Relaxed structures: MoCoAl10

Biaxial strain was applied to MoCoAl10 in the (0001) plane. Positive strain is tensile. The atoms and the rest of the lattice relaxed, so that the only stress is the imposed one.

MoCoAl10 (R-3), relaxed in PBEsol (VASP):
{"group": "R-3", "cell": {"a": 4.881, "c": 25.862}, "sites": [["Al", "6c", 0, 0, 0.1675], ["Al", "6c", 0, 0, 0.3305], ["Al", "18f", 0.0046, 0.3543, 0.7486], ["Co", "3a", 0, 0, 0], ["Mo", "3b", 0, 0, 0.5]]}

MoCoAl10 (R-3), relaxed in TPSS (VASP):
{"group": "R-3", "cell": {"a": 4.879, "c": 25.967}, "sites": [["Al", "6c", 0, 0, 0.1673], ["Al", "6c", 0, 0, 0.3308], ["Al", "18f", 0.0048, 0.3525, 0.7487], ["Co", "3a", 0, 0, 0], ["Mo", "3b", 0, 0, 0.5]]}

MoCoAl10 (R-3), +0.8% biaxial strain in the (0001) plane, relaxed in PBEsol (VASP):
{"group": "R-3", "cell": {"a": 4.92, "c": 25.728}, "sites": [["Al", "6c", 0, 0, 0.1678], ["Al", "6c", 0, 0, 0.3301], ["Al", "18f", 0.0044, 0.6474, 0.7486], ["Co", "3a", 0, 0, 0], ["Mo", "3b", 0, 0, 0.5]]}

MoCoAl10 (R-3), +0.8% biaxial strain in the (0001) plane, relaxed in LDA (CP2K):
{"group": "R-3", "cell": {"a": 4.865, "c": 25.391}, "sites": [["Al", "6c", 0, 0, 0.1677], ["Al", "6c", 0, 0, 0.33], ["Al", "18f", 0.0047, 0.3578, 0.7484], ["Co", "3a", 0, 0, 0], ["Mo", "3b", 0, 0, 0.5]]}

MoCoAl10 (R-3), +1.6% biaxial strain in the (0001) plane, relaxed in PBEsol (VASP):
{"group": "R-3", "cell": {"a": 4.959, "c": 25.6}, "sites": [["Al", "6c", 0, 0, 0.1683], ["Al", "6c", 0, 0, 0.3297], ["Al", "18f", 0.0041, 0.36, 0.7484], ["Co", "3a", 0, 0, 0], ["Mo", "3b", 0, 0, 0.5]]}

MoCoAl10 (R-3), +1.6% biaxial strain in the (0001) plane, relaxed in LDA (CP2K):
{"group": "R-3", "cell": {"a": 4.903, "c": 25.266}, "sites": [["Al", "6c", 0, 0, 0.1682], ["Al", "6c", 0, 0, 0.3295], ["Al", "18f", 0.0044, 0.6433, 0.7483], ["Co", "3a", 0, 0, 0], ["Mo", "3b", 0, 0, 0.5]]}

MoCoAl10 (R-3), +2.4% biaxial strain in the (0001) plane, relaxed in PBEsol (VASP):
{"group": "R-3", "cell": {"a": 4.998, "c": 25.471}, "sites": [["Al", "6c", 0, 0, 0.1689], ["Al", "6c", 0, 0, 0.329], ["Al", "18f", 0.0038, 0.6397, 0.7483], ["Co", "3a", 0, 0, 0], ["Mo", "3b", 0, 0, 0.5]]}

MoCoAl10 (R-3), +2.4% biaxial strain in the (0001) plane, relaxed in TPSS (VASP):
{"group": "R-3", "cell": {"a": 4.996, "c": 25.593}, "sites": [["Al", "6c", 0, 0, 0.1685], ["Al", "6c", 0, 0, 0.3295], ["Al", "18f", 0.0042, 0.3609, 0.7484], ["Co", "3a", 0, 0, 0], ["Mo", "3b", 0, 0, 0.5]]}

MoCoAl10 (R-3), +2.4% biaxial strain in the (0001) plane, relaxed in LDA (CP2K):
{"group": "R-3", "cell": {"a": 4.942, "c": 25.141}, "sites": [["Al", "6c", 0, 0, 0.1687], ["Al", "6c", 0, 0, 0.3289], ["Al", "18f", 0.004, 0.3652, 0.7481], ["Co", "3a", 0, 0, 0], ["Mo", "3b", 0, 0, 0.5]]}

MoCoAl10 (R-3), +2.4% biaxial strain in the (0001) plane, other dimensions held, relaxed in PBEsol (VASP):
{"group": "R-3", "cell": {"a": 4.998, "c": 25.862}, "sites": [["Al", "6c", 0, 0, 0.1683], ["Al", "6c", 0, 0, 0.3295], ["Al", "18f", 0.0038, 0.6427, 0.7485], ["Co", "3a", 0, 0, 0], ["Mo", "3b", 0, 0, 0.5]]}

MoCoAl10 (R-3), +2.4% biaxial strain in the (0001) plane, other dimensions held, relaxed in LDA (CP2K):
{"group": "R-3", "cell": {"a": 4.942, "c": 25.518}, "sites": [["Al", "6c", 0, 0, 0.1681], ["Al", "6c", 0, 0, 0.3293], ["Al", "18f", 0.0041, 0.3625, 0.7483], ["Co", "3a", 0, 0, 0], ["Mo", "3b", 0, 0, 0.5]]}
